Relaxed structures: B4N2PAs

Hydrostatic pressure was applied to B4N2PAs. The atoms and the lattice relaxed at each pressure.

B4N2PAs (P3m1), relaxed in r2SCAN (our DFT code):
{"group": "P3m1", "cell": {"a": 2.945, "c": 9.865}, "sites": [["As", "1b", "1/3", "2/3", 0.6875], ["B", "1b", "1/3", "2/3", 0.4785], ["B", "1b", "1/3", "2/3", 0.988], ["B", "1c", "2/3", "1/3", 0.2659], ["B", "1c", "2/3", "1/3", 0.777], ["N", "1c", "2/3", "1/3", 0.4285], ["N", "1c", "2/3", "1/3", 0.9371], ["P", "1b", "1/3", "2/3", 0.1876]]}

B4N2PAs (P3m1), relaxed in PBEsol (our DFT code):
{"group": "P3m1", "cell": {"a": 2.924, "c": 9.862}, "sites": [["As", "1b", "1/3", "2/3", 0.6863], ["B", "1b", "1/3", "2/3", 0.4769], ["B", "1b", "1/3", "2/3", 0.9877], ["B", "1c", "2/3", "1/3", 0.2668], ["B", "1c", "2/3", "1/3", 0.7789], ["N", "1c", "2/3", "1/3", 0.4286], ["N", "1c", "2/3", "1/3", 0.9378], ["P", "1b", "1/3", "2/3", 0.1871]]}

B4N2PAs (P3m1), relaxed in LDA (Quantum ESPRESSO):
{"group": "P3m1", "cell": {"a": 2.906, "c": 9.819}, "sites": [["As", "1b", "1/3", "2/3", 0.686], ["B", "1b", "1/3", "2/3", 0.4763], ["B", "1b", "1/3", "2/3", 0.9879], ["B", "1c", "2/3", "1/3", 0.2668], ["B", "1c", "2/3", "1/3", 0.7798], ["N", "1c", "2/3", "1/3", 0.4283], ["N", "1c", "2/3", "1/3", 0.938], ["P", "1b", "1/3", "2/3", 0.187]]}

B4N2PAs (P3m1), relaxed in rSCAN (VASP):
{"group": "P3m1", "cell": {"a": 2.942, "c": 9.855}, "sites": [["As", "1b", "1/3", "2/3", 0.6875], ["B", "1b", "1/3", "2/3", 0.4781], ["B", "1b", "1/3", "2/3", 0.9883], ["B", "1c", "2/3", "1/3", 0.2655], ["B", "1c", "2/3", "1/3", 0.7774], ["N", "1c", "2/3", "1/3", 0.4281], ["N", "1c", "2/3", "1/3", 0.9374], ["P", "1b", "1/3", "2/3", 0.1876]]}

B4N2PAs (P3m1), relaxed in TM (VASP):
{"group": "P3m1", "cell": {"a": 2.923, "c": 9.869}, "sites": [["As", "1b", "1/3", "2/3", 0.6859], ["B", "1b", "1/3", "2/3", 0.4767], ["B", "1b", "1/3", "2/3", 0.9883], ["B", "1c", "2/3", "1/3", 0.2662], ["B", "1c", "2/3", "1/3", 0.7794], ["N", "1c", "2/3", "1/3", 0.4283], ["N", "1c", "2/3", "1/3", 0.9382], ["P", "1b", "1/3", "2/3", 0.187]]}

B4N2PAs (P3m1), relaxed in HSE06 (our DFT code):
{"group": "P3m1", "cell": {"a": 2.93, "c": 9.839}, "sites": [["As", "1b", "1/3", "2/3", 0.6874], ["B", "1b", "1/3", "2/3", 0.4777], ["B", "1b", "1/3", "2/3", 0.9872], ["B", "1c", "2/3", "1/3", 0.2666], ["B", "1c", "2/3", "1/3", 0.7776], ["N", "1c", "2/3", "1/3", 0.4285], ["N", "1c", "2/3", "1/3", 0.9375], ["P", "1b", "1/3", "2/3", 0.1875]]}

B4N2PAs (P3m1), relaxed in HISS (our DFT code):
{"group": "P3m1", "cell": {"a": 2.918, "c": 9.8}, "sites": [["As", "1b", "1/3", "2/3", 0.6876], ["B", "1b", "1/3", "2/3", 0.4779], ["B", "1b", "1/3", "2/3", 0.987], ["B", "1c", "2/3", "1/3", 0.2665], ["B", "1c", "2/3", "1/3", 0.7772], ["N", "1c", "2/3", "1/3", 0.4286], ["N", "1c", "2/3", "1/3", 0.9373], ["P", "1b", "1/3", "2/3", 0.1877]]}

B4N2PAs (P3m1), at 3 GPa, relaxed in r2SCAN (our DFT code):
{"group": "P3m1", "cell": {"a": 2.929, "c": 9.829}, "sites": [["As", "1b", "1/3", "2/3", 0.6872], ["B", "1b", "1/3", "2/3", 0.4783], ["B", "1b", "1/3", "2/3", 0.9879], ["B", "1c", "2/3", "1/3", 0.266], ["B", "1c", "2/3", "1/3", 0.7772], ["N", "1c", "2/3", "1/3", 0.4287], ["N", "1c", "2/3", "1/3", 0.9373], ["P", "1b", "1/3", "2/3", 0.1874]]}

B4N2PAs (P3m1), at 3 GPa, relaxed in PBEsol (our DFT code):
{"group": "P3m1", "cell": {"a": 2.907, "c": 9.83}, "sites": [["As", "1b", "1/3", "2/3", 0.6857], ["B", "1b", "1/3", "2/3", 0.4767], ["B", "1b", "1/3", "2/3", 0.9877], ["B", "1c", "2/3", "1/3", 0.267], ["B", "1c", "2/3", "1/3", 0.7793], ["N", "1c", "2/3", "1/3", 0.4288], ["N", "1c", "2/3", "1/3", 0.938], ["P", "1b", "1/3", "2/3", 0.1869]]}

B4N2PAs (P3m1), at 3 GPa, relaxed in rSCAN (VASP):
{"group": "P3m1", "cell": {"a": 2.926, "c": 9.82}, "sites": [["As", "1b", "1/3", "2/3", 0.6872], ["B", "1b", "1/3", "2/3", 0.4779], ["B", "1b", "1/3", "2/3", 0.9882], ["B", "1c", "2/3", "1/3", 0.2656], ["B", "1c", "2/3", "1/3", 0.7777], ["N", "1c", "2/3", "1/3", 0.4283], ["N", "1c", "2/3", "1/3", 0.9376], ["P", "1b", "1/3", "2/3", 0.1874]]}

B4N2PAs (P3m1), at 3 GPa, relaxed in TM (VASP):
{"group": "P3m1", "cell": {"a": 2.906, "c": 9.838}, "sites": [["As", "1b", "1/3", "2/3", 0.6854], ["B", "1b", "1/3", "2/3", 0.4764], ["B", "1b", "1/3", "2/3", 0.9883], ["B", "1c", "2/3", "1/3", 0.2664], ["B", "1c", "2/3", "1/3", 0.7799], ["N", "1c", "2/3", "1/3", 0.4284], ["N", "1c", "2/3", "1/3", 0.9384], ["P", "1b", "1/3", "2/3", 0.1868]]}

B4N2PAs (P3m1), at 3 GPa, relaxed in HSE06 (our DFT code):
{"group": "P3m1", "cell": {"a": 2.915, "c": 9.804}, "sites": [["As", "1b", "1/3", "2/3", 0.6871], ["B", "1b", "1/3", "2/3", 0.4776], ["B", "1b", "1/3", "2/3", 0.9871], ["B", "1c", "2/3", "1/3", 0.2667], ["B", "1c", "2/3", "1/3", 0.7777], ["N", "1c", "2/3", "1/3", 0.4287], ["N", "1c", "2/3", "1/3", 0.9377], ["P", "1b", "1/3", "2/3", 0.1874]]}

B4N2PAs (P3m1), at 3 GPa, relaxed in HISS (our DFT code):
{"group": "P3m1", "cell": {"a": 2.904, "c": 9.766}, "sites": [["As", "1b", "1/3", "2/3", 0.6874], ["B", "1b", "1/3", "2/3", 0.4778], ["B", "1b", "1/3", "2/3", 0.9869], ["B", "1c", "2/3", "1/3", 0.2667], ["B", "1c", "2/3", "1/3", 0.7774], ["N", "1c", "2/3", "1/3", 0.4288], ["N", "1c", "2/3", "1/3", 0.9375], ["P", "1b", "1/3", "2/3", 0.1875]]}

B4N2PAs (P3m1), at 6 GPa, relaxed in r2SCAN (our DFT code):
{"group": "P3m1", "cell": {"a": 2.915, "c": 9.795}, "sites": [["As", "1b", "1/3", "2/3", 0.6868], ["B", "1b", "1/3", "2/3", 0.4782], ["B", "1b", "1/3", "2/3", 0.9878], ["B", "1c", "2/3", "1/3", 0.2662], ["B", "1c", "2/3", "1/3", 0.7774], ["N", "1c", "2/3", "1/3", 0.4288], ["N", "1c", "2/3", "1/3", 0.9375], ["P", "1b", "1/3", "2/3", 0.1873]]}

B4N2PAs (P3m1), at 6 GPa, relaxed in PBEsol (our DFT code):
{"group": "P3m1", "cell": {"a": 2.892, "c": 9.799}, "sites": [["As", "1b", "1/3", "2/3", 0.6853], ["B", "1b", "1/3", "2/3", 0.4764], ["B", "1b", "1/3", "2/3", 0.9877], ["B", "1c", "2/3", "1/3", 0.2672], ["B", "1c", "2/3", "1/3", 0.7797], ["N", "1c", "2/3", "1/3", 0.4289], ["N", "1c", "2/3", "1/3", 0.9382], ["P", "1b", "1/3", "2/3", 0.1867]]}

B4N2PAs (P3m1), at 6 GPa, relaxed in rSCAN (VASP):
{"group": "P3m1", "cell": {"a": 2.911, "c": 9.786}, "sites": [["As", "1b", "1/3", "2/3", 0.6868], ["B", "1b", "1/3", "2/3", 0.4778], ["B", "1b", "1/3", "2/3", 0.9881], ["B", "1c", "2/3", "1/3", 0.2658], ["B", "1c", "2/3", "1/3", 0.7779], ["N", "1c", "2/3", "1/3", 0.4285], ["N", "1c", "2/3", "1/3", 0.9378], ["P", "1b", "1/3", "2/3", 0.1873]]}

B4N2PAs (P3m1), at 6 GPa, relaxed in TM (VASP):
{"group": "P3m1", "cell": {"a": 2.891, "c": 9.807}, "sites": [["As", "1b", "1/3", "2/3", 0.685], ["B", "1b", "1/3", "2/3", 0.4762], ["B", "1b", "1/3", "2/3", 0.9883], ["B", "1c", "2/3", "1/3", 0.2666], ["B", "1c", "2/3", "1/3", 0.7801], ["N", "1c", "2/3", "1/3", 0.4286], ["N", "1c", "2/3", "1/3", 0.9386], ["P", "1b", "1/3", "2/3", 0.1866]]}

B4N2PAs (P3m1), at 6 GPa, relaxed in HSE06 (our DFT code):
{"group": "P3m1", "cell": {"a": 2.901, "c": 9.771}, "sites": [["As", "1b", "1/3", "2/3", 0.6868], ["B", "1b", "1/3", "2/3", 0.4775], ["B", "1b", "1/3", "2/3", 0.987], ["B", "1c", "2/3", "1/3", 0.2668], ["B", "1c", "2/3", "1/3", 0.7779], ["N", "1c", "2/3", "1/3", 0.4289], ["N", "1c", "2/3", "1/3", 0.9378], ["P", "1b", "1/3", "2/3", 0.1872]]}

B4N2PAs (P3m1), at 6 GPa, relaxed in HISS (our DFT code):
{"group": "P3m1", "cell": {"a": 2.891, "c": 9.734}, "sites": [["As", "1b", "1/3", "2/3", 0.6871], ["B", "1b", "1/3", "2/3", 0.4777], ["B", "1b", "1/3", "2/3", 0.9868], ["B", "1c", "2/3", "1/3", 0.2668], ["B", "1c", "2/3", "1/3", 0.7775], ["N", "1c", "2/3", "1/3", 0.429], ["N", "1c", "2/3", "1/3", 0.9377], ["P", "1b", "1/3", "2/3", 0.1874]]}

B4N2PAs (P3m1), at 12 GPa, relaxed in r2SCAN (our DFT code):
{"group": "P3m1", "cell": {"a": 2.887, "c": 9.733}, "sites": [["As", "1b", "1/3", "2/3", 0.6862], ["B", "1b", "1/3", "2/3", 0.4778], ["B", "1b", "1/3", "2/3", 0.9877], ["B", "1c", "2/3", "1/3", 0.2665], ["B", "1c", "2/3", "1/3", 0.7779], ["N", "1c", "2/3", "1/3", 0.4291], ["N", "1c", "2/3", "1/3", 0.9379], ["P", "1b", "1/3", "2/3", 0.1869]]}

B4N2PAs (P3m1), at 12 GPa, relaxed in PBEsol (our DFT code):
{"group": "P3m1", "cell": {"a": 2.865, "c": 9.738}, "sites": [["As", "1b", "1/3", "2/3", 0.6847], ["B", "1b", "1/3", "2/3", 0.4762], ["B", "1b", "1/3", "2/3", 0.9875], ["B", "1c", "2/3", "1/3", 0.2675], ["B", "1c", "2/3", "1/3", 0.78], ["N", "1c", "2/3", "1/3", 0.4292], ["N", "1c", "2/3", "1/3", 0.9385], ["P", "1b", "1/3", "2/3", 0.1863]]}

B4N2PAs (P3m1), at 12 GPa, relaxed in LDA (Quantum ESPRESSO):
{"group": "P3m1", "cell": {"a": 2.85, "c": 9.698}, "sites": [["As", "1b", "1/3", "2/3", 0.6846], ["B", "1b", "1/3", "2/3", 0.4757], ["B", "1b", "1/3", "2/3", 0.9877], ["B", "1c", "2/3", "1/3", 0.2674], ["B", "1c", "2/3", "1/3", 0.7807], ["N", "1c", "2/3", "1/3", 0.4289], ["N", "1c", "2/3", "1/3", 0.9388], ["P", "1b", "1/3", "2/3", 0.1862]]}

B4N2PAs (P3m1), at 12 GPa, relaxed in rSCAN (VASP):
{"group": "P3m1", "cell": {"a": 2.883, "c": 9.727}, "sites": [["As", "1b", "1/3", "2/3", 0.6861], ["B", "1b", "1/3", "2/3", 0.4774], ["B", "1b", "1/3", "2/3", 0.9881], ["B", "1c", "2/3", "1/3", 0.2661], ["B", "1c", "2/3", "1/3", 0.7785], ["N", "1c", "2/3", "1/3", 0.4287], ["N", "1c", "2/3", "1/3", 0.9382], ["P", "1b", "1/3", "2/3", 0.1869]]}

B4N2PAs (P3m1), at 12 GPa, relaxed in TM (VASP):
{"group": "P3m1", "cell": {"a": 2.864, "c": 9.747}, "sites": [["As", "1b", "1/3", "2/3", 0.6844], ["B", "1b", "1/3", "2/3", 0.476], ["B", "1b", "1/3", "2/3", 0.9881], ["B", "1c", "2/3", "1/3", 0.2669], ["B", "1c", "2/3", "1/3", 0.7805], ["N", "1c", "2/3", "1/3", 0.4289], ["N", "1c", "2/3", "1/3", 0.939], ["P", "1b", "1/3", "2/3", 0.1862]]}

B4N2PAs (P3m1), at 12 GPa, relaxed in HSE06 (our DFT code):
{"group": "P3m1", "cell": {"a": 2.875, "c": 9.711}, "sites": [["As", "1b", "1/3", "2/3", 0.6862], ["B", "1b", "1/3", "2/3", 0.4772], ["B", "1b", "1/3", "2/3", 0.9869], ["B", "1c", "2/3", "1/3", 0.2671], ["B", "1c", "2/3", "1/3", 0.7783], ["N", "1c", "2/3", "1/3", 0.4292], ["N", "1c", "2/3", "1/3", 0.9382], ["P", "1b", "1/3", "2/3", 0.1868]]}

B4N2PAs (P3m1), at 12 GPa, relaxed in HISS (our DFT code):
{"group": "P3m1", "cell": {"a": 2.867, "c": 9.674}, "sites": [["As", "1b", "1/3", "2/3", 0.6866], ["B", "1b", "1/3", "2/3", 0.4775], ["B", "1b", "1/3", "2/3", 0.9867], ["B", "1c", "2/3", "1/3", 0.2671], ["B", "1c", "2/3", "1/3", 0.7778], ["N", "1c", "2/3", "1/3", 0.4292], ["N", "1c", "2/3", "1/3", 0.938], ["P", "1b", "1/3", "2/3", 0.1871]]}
